Relaxed structures: La3TiAl2O9

Biaxial strain was applied to La3TiAl2O9 in the (001) plane. Positive strain is tensile. The atoms and the rest of the lattice relaxed, so that the only stress is the imposed one.

La3TiAl2O9 (P4/mmm), spin-polarized, relaxed in PBEsol (GPAW):
{"group": "P4/mmm", "cell": {"a": 3.83, "c": 11.492}, "sites": [["Al", "2g", 0, 0, 0.1625], ["La", "1c", 0.5, 0.5, 0], ["La", "2h", 0.5, 0.5, 0.3271], ["O", "1a", 0, 0, 0], ["O", "2e", 0, 0.5, 0.5], ["O", "2g", 0, 0, 0.3252], ["O", "4i", 0, 0.5, 0.1635], ["Ti", "1b", 0, 0, 0.5]]}

La3TiAl2O9 (P4/mmm), +1% biaxial strain in the (001) plane, spin-polarized, relaxed in PBEsol (GPAW):
{"group": "P4/mmm", "cell": {"a": 3.868, "c": 11.396}, "sites": [["Al", "2g", 0, 0, 0.1625], ["La", "1c", 0.5, 0.5, 0], ["La", "2h", 0.5, 0.5, 0.3275], ["O", "1a", 0, 0, 0], ["O", "2e", 0, 0.5, 0.5], ["O", "2g", 0, 0, 0.3254], ["O", "4i", 0, 0.5, 0.1638], ["Ti", "1b", 0, 0, 0.5]]}

La3TiAl2O9 (P4/mmm), +2% biaxial strain in the (001) plane, spin-polarized, relaxed in PBEsol (GPAW):
{"group": "P4/mmm", "cell": {"a": 3.907, "c": 11.311}, "sites": [["Al", "2g", 0, 0, 0.1625], ["La", "1c", 0.5, 0.5, 0], ["La", "2h", 0.5, 0.5, 0.3276], ["O", "1a", 0, 0, 0], ["O", "2e", 0, 0.5, 0.5], ["O", "2g", 0, 0, 0.3256], ["O", "4i", 0, 0.5, 0.164], ["Ti", "1b", 0, 0, 0.5]]}

La3TiAl2O9 (P4/mmm), +3% biaxial strain in the (001) plane, other dimensions held, spin-polarized, relaxed in PBEsol (GPAW):
{"group": "P4/mmm", "cell": {"a": 3.945, "c": 11.491}, "sites": [["Al", "2g", 0, 0, 0.1624], ["La", "1c", 0.5, 0.5, 0], ["La", "2h", 0.5, 0.5, 0.3272], ["O", "1a", 0, 0, 0], ["O", "2e", 0, 0.5, 0.5], ["O", "2g", 0, 0, 0.3253], ["O", "4i", 0, 0.5, 0.1637], ["Ti", "1b", 0, 0, 0.5]]}
